Relaxed structures: Cu3Ni5

The amount of Mn in Cu3Ni5 was varied, by putting it in place of one Cu atom (next to 4 Cu and 8 Ni) in cells of 32 and 16 atoms. In each cell the atoms and the lattice relaxed.

Mn substituting for Cu (next to 4 Cu and 8 Ni) in Cu3Ni5 (I4/mmm), 8.33% Mn, spin-polarized, relaxed in PBE (VASP):
{"group": "I4/mmm", "cell": {"a": 7.118, "c": 14.238}, "sites": [["Cu", "2b", 0, 0, 0.5], ["Cu", "4d", 0, 0.5, 0.25], ["Cu", "8f", 0.25, 0.25, 0.25], ["Cu", "8h", 0.2475, 0.2475, 0.5], ["Mn", "2a", 0, 0, 0], ["Ni", "4c", 0, 0.5, 0], ["Ni", "4e", 0, 0, 0.2492], ["Ni", "16n", 0, 0.2496, 0.3746], ["Ni", "16n", 0, 0.2501, 0.1243]]}

Mn substituting for Cu (next to 4 Cu and 8 Ni) in Cu3Ni5 (I4/mmm), 16.7% Mn, spin-polarized, relaxed in PBE (VASP):
{"group": "P4/mmm", "cell": {"a": 5.056, "c": 7.09}, "sites": [["Cu", "1a", 0, 0, 0], ["Cu", "2e", 0, 0.5, 0.5], ["Cu", "2f", 0, 0.5, 0], ["Mn", "1d", 0.5, 0.5, 0.5], ["Ni", "1b", 0, 0, 0.5], ["Ni", "1c", 0.5, 0.5, 0], ["Ni", "8r", 0.2502, 0.2502, 0.2504]]}
